ZnAu2Sn (Pm)

ZnAu2Sn was modelled from MgAu2Sn (Pm) by replacing Mg by Zn.

r2SCAN: meta-GGA DFT (our DFT code), gave the structure
PBEsol: plane-wave DFT (our DFT code), relaxed for itself

Computing times, on virtual CPUs of a shared AMD EPYC server
Method | k-points | One run
r2SCAN (our DFT code) | 11×9×7 | 1.7 min on 1 CPU
PBEsol (our DFT code) | 11×9×7 | 67 s on 1 CPU
rMS-RPBEl (VASP) | 11×9×7 | not given
HSE06 (our DFT code) | 9×7×6 | 60 s on 4 CPUs
HSE12 (our DFT code) | 9×7×6 | 62 s on 4 CPUs
One run is the wall time to compute the 4-atom cell from scratch, at fixed geometry with those k-points, plus any analysis of its bands, orbitals and charges, which differs between methods.

A machine-learned potential finds that this structure, once disturbed, distorts and gains at least 10 meV per atom. The plasma energy is the unscreened one, from the bands' slopes on the Fermi surface, which was sampled on a fine grid of its own, and not on the k-mesh. It is not the plasmon's energy, which is shifted by transitions between bands. Among metals that have been measured, Drude fits to optical data mostly come within 10% of such values for simple and noble metals. They are up to about 40% lower for transition metals and their compounds, and lower still for strongly correlated ones. The mean over directions is a root mean square. Spin-orbit coupling can matter with Au: in tests on metals with 5d elements, it lowered the plasma energy by 5% typically and 17% at most. The product ρλ of resistivity and mean free path follows from the Fermi surface alone, which was sampled on a fine grid of its own, and not on the k-mesh. It assumes one mean free path λ for all electrons, and gives neither ρ nor λ by itself. The smaller it is, the less resistivity a thin film's or wire's surfaces add. As a guide to real films it is rough: among metals that have been measured, fits to resistivity against thickness match it for some, and are larger for most, at times tenfold. The mean over directions is a harmonic one. Spin-orbit coupling can matter with Au: in tests on W and Pt, it raised ρλ by 10 to 25%.

Formation energy (eV/atom): r2SCAN gives −0.092, PBEsol gives −0.124
Volume per atom (Å³): r2SCAN gives 19.59, PBEsol gives 19.05
Drude plasma energy (mean over directions), in eV: r2SCAN gives 6.97, PBEsol gives 7.00
Resistivity times mean free path, ρλ (mean over directions), in 10⁻¹⁶ Ω m²: r2SCAN gives 11.7, PBEsol gives 11.5

It has no band gap in r2SCAN. It has none in HSE06 or HSE12 either.

At 0 K, PBEsol finds almost no stiffness against one strain.

The crystal is monoclinic (Pm). Its primitive cell in extended XYZ format, in Å:
4
Lattice="3.6708 0 0.2637 0 3.9831 0 -1.1554 0 5.276" pbc="T T T"
Zn 0.121 0 0.065
Sn 2.076 1.992 2.223
Au 0.082 0 2.865
Au 0.868 1.992 4.825